Magnetic moments of V2Mn3Ga3 (P63/mcm)

The starting structure is that of Hf3Nb2Ga3 (P63/mcm), with Hf replaced by Mn, and Nb replaced by V.

Method
VASP relaxed the atoms and the lattice in PBE, with PBE PAW potentials (V_pv, Mn_pv, Ga_d), a 520 eV cutoff, Gaussian smearing of 0.1 eV and 4×4×6 k-points along the computed cell's own vectors. The spins are collinear and spin–orbit coupling is left out, so no moment has an orbital part. An atom's moment is the part within a sphere round it, so the atoms' moments needn't add up to the cell's. In a test, such moments on V to Ni lay typically 0.2 to 0.4 μB from measured ordered moments. In a test, a search of spin orders like the one below ended with antiparallel spins for three in four known antiferromagnets, and with parallel ones for seven in eight ferromagnets.

Computing times, on virtual CPUs of a shared server
Method | k-points | Work | Runs | Total CPU time
PBE (VASP) | 4×4×6 | 1 cell of 16 atoms, relaxed | 7 | 2.8 h
A total includes any relaxation, mostly from another method's geometry, and further runs for band edges, spin states, other properties or references, whose cells and meshes can differ.

The PBE formation energy is against the pure elements, each relaxed by the same method, and has no fitted corrections. In a test on known compounds, such values lay typically 0.05 eV per atom from measured enthalpies, and over 0.18 in one case of ten. It doesn't show whether the crystal is stable against other compounds.

Results
Net spin moment of the 16-atom cell: PBE gives 15.04 μB
Formation energy: PBE gives −0.018 eV/atom
Volume: PBE gives 14.65 Å³ per atom

In PBE the state given has antiparallel spins that don't cancel, and no gap or one of under 0.1 eV. Its spins started with sizes of 2.5 μB on V and 4 μB on Mn. The crystal was first relaxed from a start with parallel spins, and two other patterns of signs were then tried at that geometry. The first state is the one given. The nearest other had antiparallel spins that don't cancel, with a net moment of 9.56 μB for this cell, and lay 21 meV per atom of Mn or V above it. An order that wasn't tried may lie lower. The relaxation kept the symmetry of the atoms and their starting spins. Any distortions of under 0.02 Å were then averaged out.

Structure
The crystal is hexagonal (P63/mcm). Its 16-atom cell in JSON:
{"lattice_angstrom": [[7.3763, 0.0, 0.0], [-3.6882, 6.3881, 0.0], [0.0, 0.0, 4.9751]], "species": ["V", "V", "V", "V", "Mn", "Mn", "Mn", "Mn", "Mn", "Mn", "Ga", "Ga", "Ga", "Ga", "Ga", "Ga"], "fractional": [[0.6667, 0.3333, 0.0], [0.6667, 0.3333, 0.5], [0.3333, 0.6667, 0.5], [0.3333, 0.6667, 0.0], [0.7321, 0.7321, 0.25], [0.7321, 0.0, 0.75], [0.0, 0.2679, 0.25], [0.2679, 0.2679, 0.75], [0.2679, 0.0, 0.25], [0.0, 0.7321, 0.75], [0.622, 0.0, 0.25], [0.622, 0.622, 0.75], [0.0, 0.378, 0.75], [0.0, 0.622, 0.25], [0.378, 0.378, 0.25], [0.378, 0.0, 0.75]]}

Spin moments in μB, in the same order of atoms:
PBE: −0.68 −0.68 −0.68 −0.68 3.10 3.10 3.10 3.10 3.10 3.10 −0.10 −0.10 −0.10 −0.10 −0.10 −0.10